Relaxed structures: GeTe

In GeTe, a fraction x of the Ge atoms was replaced by Sn. Every composition used one cell of 8 atoms with 4 of these sites, and the atoms and the lattice relaxed.

GeTe (Fmmm), relaxed in r2SCAN+rVV10 (our DFT code):
{"group": "Fmmm", "cell": {"a": 5.95, "b": 5.953, "c": 12.128}, "sites": [["Ge", "8i", 0, 0, 0.1289], ["Te", "8i", 0, 0, 0.3575]]}

GeTe (started in Fmmm), relaxed in vdW-DF (SIESTA) (doubtful: it relaxed to a cell whose proportions differ from the given one's by over 8%):
{"group": "I4/mmm", "cell": {"a": 4.427, "c": 13.909}, "sites": [["Ge", "4e", 0, 0, 0.1586], ["Te", "4e", 0, 0, 0.36]]}

SnGe3Te4 (Amm2), relaxed in vdW-DF (SIESTA):
{"group": "Amm2", "cell": {"a": 6.389, "b": 6.394, "c": 13.702}, "sites": [["Ge", "2a", 0, 0, 0.8454], ["Ge", "2b", 0.5, 0, 0.3509], ["Ge", "2b", 0.5, 0, 0.6593], ["Sn", "2a", 0, 0, 0.1364], ["Te", "2a", 0, 0, 0.3567], ["Te", "2a", 0, 0, 0.6415], ["Te", "2b", 0.5, 0, 0.1475], ["Te", "2b", 0.5, 0, 0.8623]]}

SnGeTe2 (Cmcm), relaxed in r2SCAN+rVV10 (our DFT code):
{"group": "Cmcm", "cell": {"a": 6.139, "b": 12.612, "c": 6.117}, "sites": [["Ge", "4c", 0, 0.1063, 0.75], ["Sn", "4c", 0, 0.3632, 0.75], ["Te", "4c", 0, 0.1116, 0.25], ["Te", "4c", 0, 0.3995, 0.25]]}

SnGeTe2 (Cmcm), relaxed in vdW-DF (SIESTA):
{"group": "Cmcm", "cell": {"a": 6.482, "b": 13.614, "c": 6.453}, "sites": [["Ge", "4c", 0, 0.0911, 0.75], ["Sn", "4c", 0, 0.3752, 0.75], ["Te", "4c", 0, 0.1135, 0.25], ["Te", "4c", 0, 0.4032, 0.25]]}

Sn3GeTe4 (Amm2), relaxed in r2SCAN+rVV10 (our DFT code):
{"group": "Amm2", "cell": {"a": 6.23, "b": 6.241, "c": 12.837}, "sites": [["Ge", "2a", 0, 0, 0.8583], ["Sn", "2a", 0, 0, 0.1226], ["Sn", "2b", 0.5, 0, 0.3759], ["Sn", "2b", 0.5, 0, 0.6341], ["Te", "2a", 0, 0, 0.3541], ["Te", "2a", 0, 0, 0.6454], ["Te", "2b", 0.5, 0, 0.1456], ["Te", "2b", 0.5, 0, 0.8641]]}

Sn3GeTe4 (Amm2), relaxed in vdW-DF (SIESTA):
{"group": "Amm2", "cell": {"a": 6.563, "b": 6.565, "c": 13.875}, "sites": [["Ge", "2a", 0, 0, 0.8454], ["Sn", "2a", 0, 0, 0.141], ["Sn", "2b", 0.5, 0, 0.3613], ["Sn", "2b", 0.5, 0, 0.6453], ["Te", "2a", 0, 0, 0.357], ["Te", "2a", 0, 0, 0.6447], ["Te", "2b", 0.5, 0, 0.1443], ["Te", "2b", 0.5, 0, 0.861]]}

SnTe (Fmmm), relaxed in r2SCAN+rVV10 (our DFT code):
{"group": "Fmmm", "cell": {"a": 6.324, "b": 6.328, "c": 13.025}, "sites": [["Sn", "8i", 0, 0, 0.1313], ["Te", "8i", 0, 0, 0.3575]]}

SnTe (started in Fmmm), relaxed in vdW-DF (SIESTA):
{"group": "I4/mmm", "cell": {"a": 4.696, "c": 13.987}, "sites": [["Sn", "4e", 0, 0, 0.1436], ["Te", "4e", 0, 0, 0.3579]]}
